Relaxed structures: Ba3Pt7Sn2

One point defect at a time was put into Ba3Pt7Sn2: Ba-on-Pt antisite (6-fold site); C interstitial. The perfect cell has 36 atoms. Its lattice was held, and the atoms relaxed.

A neutral Ba-on-Pt antisite (6-fold site) in Ba3Pt7Sn2 (C2/m), 36-atom cell, relaxed in r2SCAN:
{"group": "C2/m", "cell": {"a": 10.146, "b": 17.573, "c": 9.44, "beta": 110.99}, "sites": [["Ba", "2a", 0, 0, 0], ["Ba", "2d", 0, 0.5, 0.5], ["Ba", "4g", 0, 0.3371, 0], ["Ba", "4i", 0.1265, 0, 0.4196], ["Ba", "8j", 0.146, 0.3282, 0.4182], ["Pt", "4h", 0, 0.1653, 0.5], ["Pt", "4i", 0.0835, 0.5, 0.2275], ["Pt", "8j", 0.078, 0.1673, 0.2425], ["Pt", "8j", 0.1647, 0.2496, 0.7551], ["Pt", "8j", 0.1697, 0.0858, 0.7633], ["Pt", "8j", 0.1795, 0.413, 0.7666], ["Sn", "4i", 0.1725, 0.5, 0.9961], ["Sn", "8j", 0.1643, 0.1708, 0.0021]]}

A neutral Ba-on-Pt antisite (6-fold site) in Ba3Pt7Sn2 (C2/m), 36-atom cell, relaxed in PBEsol:
{"group": "C2/m", "cell": {"a": 9.994, "b": 17.309, "c": 9.396, "beta": 110.77}, "sites": [["Ba", "2a", 0, 0, 0], ["Ba", "2d", 0, 0.5, 0.5], ["Ba", "4g", 0, 0.3365, 0], ["Ba", "4i", 0.1275, 0, 0.4197], ["Ba", "8j", 0.1454, 0.3283, 0.4183], ["Pt", "4h", 0, 0.1654, 0.5], ["Pt", "4i", 0.0823, 0.5, 0.2301], ["Pt", "8j", 0.0799, 0.1671, 0.2453], ["Pt", "8j", 0.1649, 0.2498, 0.7528], ["Pt", "8j", 0.1686, 0.0853, 0.7591], ["Pt", "8j", 0.1775, 0.4136, 0.7651], ["Sn", "4i", 0.1729, 0.5, 0.9984], ["Sn", "8j", 0.1641, 0.1703, 0.0008]]}

A neutral C interstitial in Ba3Pt7Sn2 (C2/m), 36-atom cell, relaxed in r2SCAN:
37
Lattice="-2.9288 -1.691 -8.8132 0 10.1457 0 8.7864 -5.0728 0" pbc="T T T"
Ba -2.892 -1.698 -8.774
Ba 2.982 -1.726 -8.774
Sn 0.057 -0.024 -8.659
Sn 5.906 -0.009 -8.659
Sn 2.944 5.035 -8.648
Pt 0.022 -1.762 -6.685
Pt 4.384 0.83 -6.684
Pt 1.563 0.855 -6.688
Pt 3.01 3.285 -6.691
Pt -1.366 5.928 -6.688
Pt 1.462 5.966 -6.691
Pt 4.478 -4.225 -6.642
Pt 5.876 -1.777 -6.634
Pt -1.489 0.834 -6.634
Ba 0.042 3.359 -5.287
Ba 2.963 -1.701 -5.009
Ba 5.906 3.346 -5.009
Pt 5.808 -3.458 -4.366
Pt 3.05 1.627 -4.403
Pt 0.046 6.831 -4.403
Ba 5.97 -0.072 -3.77
Ba 0.035 0.063 -3.77
Ba 2.905 5.012 -3.826
C 0.034 3.355 -2.538
Pt 4.374 -2.673 -2.084
Pt 7.15 -2.683 -2.1
Pt 3.098 -0.018 -2.103
Pt 1.718 2.394 -2.12
Pt 4.493 2.395 -2.098
Pt 7.431 2.622 -2.103
Pt 5.771 5.054 -2.084
Pt 0.044 5.294 -2.12
Pt 1.433 7.696 -2.098
Ba 2.962 5.045 -0.157
Sn 2.96 -1.703 -0.054
Sn 5.904 3.345 -0.054
Sn 0.044 3.361 -0.068

A neutral C interstitial in Ba3Pt7Sn2 (C2/m), 36-atom cell, relaxed in PBEsol:
37
Lattice="-2.8854 -1.6659 -8.7849 0.0003 9.9937 0.0002 8.655 -4.9966 0.0002" pbc="T T T"
Ba -2.848 -1.668 -8.739
Ba 2.942 -1.702 -8.738
Sn 0.065 -0.028 -8.651
Sn -2.837 4.998 -8.651
Sn 2.891 4.954 -8.643
Pt 4.397 -4.17 -6.604
Pt 0.023 -1.722 -6.64
Pt 5.792 -1.736 -6.593
Pt -1.453 0.817 -6.594
Pt 1.526 0.836 -6.639
Pt 4.33 0.812 -6.639
Pt 2.961 3.253 -6.643
Pt -1.358 5.831 -6.639
Pt 1.453 5.866 -6.643
Ba 0.044 3.31 -5.259
Ba 2.918 -1.677 -5
Ba 5.817 3.296 -5
Pt 5.724 -3.404 -4.361
Pt 3.003 1.603 -4.389
Pt 0.045 6.727 -4.389
Ba 5.876 -0.067 -3.756
Ba 0.035 0.056 -3.756
Ba 2.866 4.94 -3.806
C 0.032 3.303 -2.548
Pt 4.295 -2.627 -2.106
Pt 7.036 -2.646 -2.111
Pt 3.052 -0.03 -2.119
Pt 1.697 2.357 -2.128
Pt 4.438 2.368 -2.117
Pt 7.31 2.589 -2.119
Pt 5.682 4.964 -2.106
Pt 0.044 5.219 -2.128
Pt 1.425 7.587 -2.117
Sn 0.043 3.31 -0.053
Ba 2.913 4.967 -0.146
Sn 2.918 -1.679 -0.036
Sn 5.815 3.297 -0.035
